Relaxed structures: CaMgSc4O8

One point defect at a time was put into CaMgSc4O8: O vacancy (next to 4 Sc); O vacancy (next to 1 Ca, 1 Mg and 2 Sc); Sc vacancy (6-fold site). The perfect cell has 28 atoms. Its lattice was held, and the atoms relaxed.

CaMgSc4O8 (R3m), relaxed in r2SCAN:
{"group": "R3m", "cell": {"a": 6.263, "c": 15.545}, "sites": [["Ca", "3a", 0, 0, 0.0001], ["Mg", "3a", 0, 0, 0.3805], ["O", "3a", 0, 0, 0.2424], ["O", "3a", 0, 0, 0.7563], ["O", "9b", 0.0135, 0.5068, 0.7604], ["O", "9b", 0.1717, 0.3433, 0.5743], ["Sc", "3a", 0, 0, 0.6208], ["Sc", "9b", 0.1692, 0.3384, 0.8321]]}

CaMgSc4O8 (R3m), relaxed in PBEsol:
{"group": "R3m", "cell": {"a": 6.238, "c": 15.487}, "sites": [["Ca", "3a", 0, 0, 0], ["Mg", "3a", 0, 0, 0.3803], ["O", "3a", 0, 0, 0.2421], ["O", "3a", 0, 0, 0.7563], ["O", "9b", 0.0146, 0.5073, 0.7605], ["O", "9b", 0.1716, 0.3432, 0.5743], ["Sc", "3a", 0, 0, 0.621], ["Sc", "9b", 0.1693, 0.3385, 0.8321]]}

CaMgSc4O8 (R3m), relaxed in r2SCAN+D3(BJ):
{"group": "R3m", "cell": {"a": 6.244, "c": 15.485}, "sites": [["Ca", "3a", 0, 0, 0.0001], ["Mg", "3a", 0, 0, 0.3801], ["O", "3a", 0, 0, 0.2427], ["O", "3a", 0, 0, 0.7563], ["O", "9b", 0.013, 0.5065, 0.7603], ["O", "9b", 0.1717, 0.3434, 0.5743], ["Sc", "3a", 0, 0, 0.621], ["Sc", "9b", 0.1691, 0.3383, 0.8322]]}

CaMgSc4O8 (R3m), relaxed in HSE06:
{"group": "R3m", "cell": {"a": 6.259, "c": 15.535}, "sites": [["Ca", "3a", 0, 0, 0.0001], ["Mg", "3a", 0, 0, 0.3811], ["O", "3a", 0, 0, 0.242], ["O", "3a", 0, 0, 0.7561], ["O", "9b", 0.0141, 0.507, 0.7606], ["O", "9b", 0.1716, 0.3432, 0.5741], ["Sc", "3a", 0, 0, 0.6205], ["Sc", "9b", 0.1692, 0.3385, 0.8321]]}

A neutral O vacancy (next to 4 Sc) in CaMgSc4O8 (R3m), 28-atom cell, relaxed in r2SCAN:
27
Lattice="-6.2629 0 0 3.1315 -5.4239 0 3.1315 -1.808 10.3631" pbc="T T T"
Ca 0 0 0
Sc -3.131 -1.808 0.713
O -3.131 -3.671 1.434
O 0 -3.616 1.366
O -4.745 -0.876 1.434
O -1.518 -0.876 1.434
Sc -1.526 -4.497 2.578
Sc 1.526 -4.497 2.578
Sc 0 -1.854 2.578
O 0 -5.343 3.697
O -1.496 -2.752 3.697
O 1.496 -2.752 3.697
Mg -3.131 -1.808 4.433
Ca 0 -3.616 5.17
Sc 3.131 -5.424 6.024
O -1.501 -4.482 6.64
O 1.501 -4.482 6.64
O 0 -1.883 6.64
O -3.131 -1.808 6.602
Sc 0 -5.45 7.801
Sc -1.588 -2.699 7.801
Sc 1.588 -2.699 7.801
O 1.506 -6.363 8.909
O 4.757 -6.363 8.909
O 3.131 -3.547 8.909
O 0 -3.616 8.984
Mg 3.131 -5.424 9.628

A neutral O vacancy (next to 4 Sc) in CaMgSc4O8 (R3m), 28-atom cell, relaxed in PBEsol:
27
Lattice="-6.2376 0 0 3.1188 -5.4019 0 3.1188 -1.8007 10.3247" pbc="T T T"
Ca 0 0 0.002
Sc -3.119 -1.801 0.707
O -3.119 -3.655 1.428
O 0 -3.601 1.364
O -4.725 -0.873 1.428
O -1.513 -0.873 1.428
Sc -1.517 -4.477 2.567
Sc 1.517 -4.477 2.567
Sc 0 -1.849 2.567
O 0 -5.315 3.68
O -1.484 -2.744 3.68
O 1.484 -2.744 3.68
Mg -3.119 -1.801 4.42
Ca 0 -3.601 5.151
Sc 3.119 -5.402 6.009
O -1.494 -4.464 6.615
O 1.494 -4.464 6.615
O 0 -1.876 6.615
O -3.119 -1.801 6.583
Sc 0 -5.429 7.773
Sc -1.583 -2.688 7.773
Sc 1.583 -2.688 7.773
O 1.494 -6.34 8.875
O 4.743 -6.34 8.875
O 3.119 -3.526 8.875
O 0 -3.601 8.952
Mg 3.119 -5.402 9.593

A neutral O vacancy (next to 4 Sc) in CaMgSc4O8 (R3m), 28-atom cell, relaxed in r2SCAN+D3(BJ):
27
Lattice="-6.2435 0 0 3.1218 -5.4071 0 3.1218 -1.8024 10.3237" pbc="T T T"
Ca 0 0 0.001
Sc -3.122 -1.802 0.709
O -3.122 -3.66 1.429
O 0 -3.605 1.36
O -4.731 -0.873 1.429
O -1.513 -0.873 1.429
Sc -1.523 -4.484 2.571
Sc 1.523 -4.484 2.571
Sc 0 -1.846 2.571
O 0 -5.33 3.689
O -1.494 -2.742 3.689
O 1.494 -2.742 3.689
Mg -3.122 -1.802 4.424
Ca 0 -3.605 5.151
Sc 3.122 -5.407 5.981
O -1.498 -4.47 6.61
O 1.498 -4.47 6.61
O 0 -1.874 6.61
O -3.122 -1.802 6.571
Sc 0 -5.433 7.77
Sc -1.583 -2.691 7.77
Sc 1.583 -2.691 7.77
O 1.502 -6.342 8.877
O 4.741 -6.342 8.877
O 0 -3.605 8.948
O 3.122 -3.537 8.877
Mg 3.122 -5.407 9.593

A neutral O vacancy (next to 4 Sc) in CaMgSc4O8 (R3m), 28-atom cell, relaxed in HSE06:
27
Lattice="-6.2585 0 0 3.1293 -5.42 0 3.1293 -1.8067 10.3566" pbc="T T T"
Ca 0 0 0
Sc -3.129 -1.807 0.717
O -3.129 -3.668 1.433
O 0 -3.613 1.371
O -4.741 -0.876 1.433
O -1.517 -0.876 1.433
Sc -1.524 -4.493 2.576
Sc 1.524 -4.493 2.576
Sc 0 -1.854 2.576
O 0 -5.336 3.69
O -1.492 -2.752 3.69
O 1.492 -2.752 3.69
Mg -3.129 -1.807 4.42
Ca 0 -3.613 5.166
Sc 3.129 -5.42 6.026
O -1.501 -4.48 6.64
O 1.502 -4.48 6.64
O 0 -1.88 6.64
O -3.129 -1.807 6.604
Sc 0 -5.447 7.797
Sc -1.588 -2.697 7.797
Sc 1.588 -2.697 7.797
O 1.502 -6.359 8.901
O 4.756 -6.359 8.901
O 3.129 -3.541 8.901
O 0 -3.613 8.982
Mg 3.129 -5.42 9.616

A neutral O vacancy (next to 1 Ca, 1 Mg and 2 Sc) in CaMgSc4O8 (R3m), 28-atom cell, relaxed in r2SCAN:
27
Lattice="-6.2629 0 0 3.1315 -5.4239 0 3.1315 -1.808 10.3631" pbc="T T T"
Ca 3.102 -5.407 0.007
Sc -3.144 -1.801 0.688
O -3.137 -3.661 1.449
O -0.018 -3.606 1.449
O -4.758 -0.869 1.423
O -1.53 -0.877 1.449
Sc -1.551 -4.5 2.61
Sc 1.532 -4.5 2.616
Sc -0.01 -1.831 2.61
O -0.011 -5.348 3.733
O -1.509 -2.745 3.74
O 1.495 -2.741 3.733
O 3.129 -5.422 3.798
Mg -3.136 -1.806 4.437
Ca -0.008 -3.611 5.171
Sc 3.167 -5.444 5.891
O -1.5 -4.501 6.635
O 1.545 -4.508 6.591
O 0.016 -1.874 6.635
O -3.138 -1.804 6.603
Sc 0.044 -5.436 7.75
Sc -1.588 -2.699 7.818
Sc 1.598 -2.744 7.75
O 1.48 -6.361 8.911
O 0.018 -3.626 8.934
O 3.118 -3.525 8.911
Mg 3.161 -5.441 9.64

A neutral O vacancy (next to 1 Ca, 1 Mg and 2 Sc) in CaMgSc4O8 (R3m), 28-atom cell, relaxed in PBEsol:
27
Lattice="-6.2376 0 0 3.1188 -5.4019 0 3.1188 -1.8007 10.3247" pbc="T T T"
Ca 3.09 -5.385 0.012
Sc -3.132 -1.793 0.679
O -3.126 -3.645 1.443
O -4.739 -0.865 1.415
O -1.525 -0.872 1.443
O -0.017 -3.591 1.452
Sc -1.544 -4.481 2.6
Sc 1.524 -4.481 2.607
Sc -0.01 -1.824 2.6
O -0.011 -5.319 3.72
O -1.499 -2.736 3.726
O 1.482 -2.733 3.72
O 3.116 -5.4 3.788
Mg -3.125 -1.797 4.424
Ca -0.013 -3.594 5.151
Sc 3.155 -5.423 5.867
O -1.495 -4.485 6.612
O 1.536 -4.488 6.57
O 0.018 -1.865 6.612
O -3.13 -1.794 6.584
Sc 0.049 -5.411 7.718
Sc 1.592 -2.739 7.718
Sc -1.584 -2.687 7.792
O 1.465 -6.338 8.875
O 0.017 -3.611 8.897
O 3.103 -3.502 8.875
Mg 3.175 -5.434 9.599

A neutral O vacancy (next to 1 Ca, 1 Mg and 2 Sc) in CaMgSc4O8 (R3m), 28-atom cell, relaxed in r2SCAN+D3(BJ):
27
Lattice="-6.2435 0 0 3.1218 -5.4071 0 3.1218 -1.8024 10.3237" pbc="T T T"
Ca 3.09 -5.389 0.006
Sc -3.135 -1.795 0.683
O -3.127 -3.649 1.443
O -0.016 -3.596 1.436
O -4.745 -0.865 1.415
O -1.525 -0.874 1.443
Sc -1.546 -4.487 2.598
Sc 1.528 -4.487 2.606
Sc -0.009 -1.825 2.598
O -0.011 -5.334 3.721
O -1.506 -2.735 3.728
O 1.492 -2.731 3.721
O 3.119 -5.406 3.783
Mg -3.126 -1.8 4.427
Ca -0.009 -3.6 5.152
Sc 3.156 -5.427 5.866
O -1.496 -4.486 6.61
O 1.539 -4.493 6.565
O 0.015 -1.868 6.61
O -3.129 -1.798 6.573
Sc 0.042 -5.419 7.722
Sc 1.592 -2.734 7.722
Sc -1.584 -2.69 7.788
O 1.479 -6.34 8.88
O 0.017 -3.615 8.901
O 3.108 -3.518 8.88
Mg 3.155 -5.426 9.604

A neutral O vacancy (next to 1 Ca, 1 Mg and 2 Sc) in CaMgSc4O8 (R3m), 28-atom cell, relaxed in HSE06:
27
Lattice="-6.2585 0 0 3.1293 -5.42 0 3.1293 -1.8067 10.3566" pbc="T T T"
Ca 3.101 -5.404 0.009
Sc -3.14 -1.8 0.693
O -4.752 -0.87 1.425
O -3.134 -3.658 1.45
O -0.017 -3.603 1.457
O -1.529 -0.878 1.45
Sc -1.549 -4.497 2.609
Sc 1.53 -4.497 2.613
Sc -0.009 -1.83 2.609
O -0.01 -5.341 3.729
O -1.505 -2.745 3.736
O 1.492 -2.741 3.729
O 3.128 -5.419 3.801
Mg -3.133 -1.804 4.423
Ca -0.008 -3.608 5.167
Sc 3.164 -5.44 5.894
O -1.501 -4.497 6.631
O 1.541 -4.503 6.591
O 0.015 -1.872 6.631
O -3.138 -1.802 6.606
Sc 0.044 -5.431 7.746
Sc 1.596 -2.743 7.746
Sc -1.588 -2.697 7.812
O 1.473 -6.357 8.9
O 0.017 -3.623 8.929
O 3.113 -3.517 8.9
Mg 3.166 -5.441 9.617

A neutral Sc vacancy (6-fold site) in CaMgSc4O8 (R3m), 28-atom cell, spin-polarized, relaxed in r2SCAN:
27
Lattice="-6.2629 0 0 3.1315 -5.4239 0 3.1315 -1.808 10.3631" pbc="T T T"
Ca 2.987 -5.322 0.045
Sc -3.193 -1.704 0.705
O -0.321 -3.525 1.241
O -2.876 -3.536 1.344
O -4.889 -0.867 1.414
O -1.607 -0.862 1.445
Sc -1.639 -4.551 2.605
Sc -0.188 -1.756 2.556
O -0.126 -5.531 3.783
O -1.473 -2.828 3.775
O 1.522 -2.488 3.774
O 3.417 -5.648 3.965
Mg -3.006 -1.915 4.58
Ca 0.118 -3.674 5.118
Sc 3.228 -5.496 5.986
O -1.441 -4.481 6.6
O 1.578 -4.525 6.61
O 0.015 -1.949 6.614
O -3.119 -1.824 6.606
Sc 0.019 -5.454 7.783
Sc -1.577 -2.72 7.813
Sc 1.593 -2.715 7.794
O 4.702 -6.327 8.849
O 1.472 -6.39 8.891
O 3.122 -3.508 8.916
O 0.015 -3.62 8.954
Mg 3.054 -5.391 9.539

A neutral Sc vacancy (6-fold site) in CaMgSc4O8 (R3m), 28-atom cell, spin-polarized, relaxed in PBEsol:
27
Lattice="-6.2376 0 0 3.1188 -5.4019 0 3.1188 -1.8007 10.3247" pbc="T T T"
Ca 2.973 -5.313 0.055
Sc -3.192 -1.704 0.689
O -0.39 -3.464 1.23
O -2.791 -3.525 1.325
O -4.88 -0.909 1.393
O -1.659 -0.791 1.499
Sc -1.524 -4.601 2.602
Sc -0.206 -1.788 2.582
O 0.063 -5.463 3.64
O -1.484 -2.871 3.768
O 1.414 -2.332 3.828
O 3.399 -5.628 3.945
Mg -3.02 -1.861 4.51
Ca 0.147 -3.687 5.083
Sc 3.216 -5.492 5.964
O -1.431 -4.478 6.571
O 1.582 -4.518 6.602
O 0.004 -1.957 6.598
O -3.113 -1.811 6.581
Sc 0.016 -5.44 7.758
Sc -1.584 -2.718 7.77
Sc 1.581 -2.703 7.761
O 4.681 -6.307 8.831
O 1.448 -6.385 8.867
O 0.011 -3.609 8.929
O 3.099 -3.487 8.89
Mg 3.02 -5.369 9.526

A neutral Sc vacancy (6-fold site) in CaMgSc4O8 (R3m), 28-atom cell, spin-polarized, relaxed in r2SCAN+D3(BJ):
27
Lattice="-6.2435 0 0 3.1218 -5.4071 0 3.1218 -1.8024 10.3237" pbc="T T T"
Ca 2.969 -5.3 0.048
Sc -3.19 -1.694 0.704
O -0.326 -3.511 1.235
O -2.865 -3.521 1.343
O -4.882 -0.866 1.405
O -1.617 -0.839 1.455
Sc -0.195 -1.749 2.55
Sc -1.628 -4.543 2.598
O 1.521 -2.48 3.748
O -0.098 -5.519 3.75
O -1.465 -2.827 3.767
O 3.402 -5.627 3.95
Mg -2.994 -1.914 4.559
Ca 0.131 -3.671 5.092
Sc 3.22 -5.481 5.962
O -1.431 -4.467 6.569
O 1.577 -4.513 6.59
O 0.016 -1.949 6.584
O -3.111 -1.819 6.577
Sc 0.02 -5.437 7.754
Sc -1.573 -2.713 7.782
Sc 1.587 -2.707 7.765
O 4.681 -6.304 8.815
O 1.467 -6.373 8.862
O 0.015 -3.61 8.923
O 3.112 -3.497 8.888
Mg 3.041 -5.373 9.508
